Trigonal YZnSbS from first principles

This crystal was derived from YZnPS (R-3m) by replacing P by Sb.

The geometry is from r2SCAN+D3(BJ) (our DFT code, 500 eV cutoff) under symmetry constraints. Values from the hybrid HSE06+D3(BJ) (our DFT code) and rVV10 (our DFT code) follow a separate relaxation.

Computing times, on virtual CPUs of a shared AMD EPYC server
Method | k-points | One run
r2SCAN+D3(BJ) (our DFT code) | 7×7×7 | 49 s on 1 CPU
rVV10 (our DFT code) | 7×7×7 | 48 s on 1 CPU
r2SCAN+rVV10 (VASP) | 7×7×7 | not given
HLE17 (VASP) | 7×7×7 | not given
DD-RSH-CAM (our DFT code) | 4×4×4 | 46 s on 2 CPUs
HSE06+D3(BJ) (our DFT code) | 4×4×4 | 26 s on 2 CPUs
One run is the wall time to compute the 8-atom cell from scratch, at fixed geometry with those k-points, plus any analysis of its bands, orbitals and charges, which differs between methods. One run of DD-RSH-CAM (our DFT code) leaves out the run for its permittivity. Semilocal runs correct the energies, forces and stresses of HSE06+D3(BJ) (our DFT code) for a coarse k-mesh, and a single run's time leaves them out.

Spin-orbit coupling is left out of the properties listed below, though the crystal holds Sb. The formation energy's elemental references include the S8 molecule. HSE06+D3(BJ) (our DFT code): In tests on layered crystals, this functional made a layer's own lattice about 1% too small, and put the layers about 3% too close. The HSE06+D3(BJ) k-mesh is coarse, which can put its gap about 0.05 eV off.

data_YZnSbS
_symmetry_space_group_name_H-M 'R-3m'
_symmetry_Int_Tables_number 166
_cell_length_a 4.418
_cell_length_b 4.418
_cell_length_c 34.285
_cell_angle_alpha 90
_cell_angle_beta 90
_cell_angle_gamma 120
loop_
_atom_site_label
_atom_site_fract_x
_atom_site_fract_y
_atom_site_fract_z
Sb1 0 0 0.3861
S1 0 0 0.1965
Zn1 0 0 0.3058
Y1 0 0 0.1145

Property | Method and value
Band gap (eV) | r2SCAN+D3(BJ) gives 0.43, HSE06+D3(BJ) gives 0.86, rVV10 gives 0.00
Formation energy (eV/atom) | r2SCAN+D3(BJ) gives −1.260, HSE06+D3(BJ) gives −1.283, rVV10 gives −1.095
Volume per atom (Å³) | r2SCAN+D3(BJ) gives 24.15, HSE06+D3(BJ) gives 23.37, rVV10 gives 25.34
Bulk modulus (GPa) | HSE06+D3(BJ) gives 70
Harmonic-mean electron mass (m_e) | r2SCAN+D3(BJ) gives 0.109
Harmonic-mean hole mass (m_e) | r2SCAN+D3(BJ) gives 0.28, HSE06+D3(BJ) gives 0.27

In r2SCAN+D3(BJ) the valence edge is mainly Sb p; the conduction edge is mainly Zn s.

At 0 K, r2SCAN+D3(BJ) finds no imaginary vibration at the zone centre, though rVV10 finds almost no stiffness against one strain.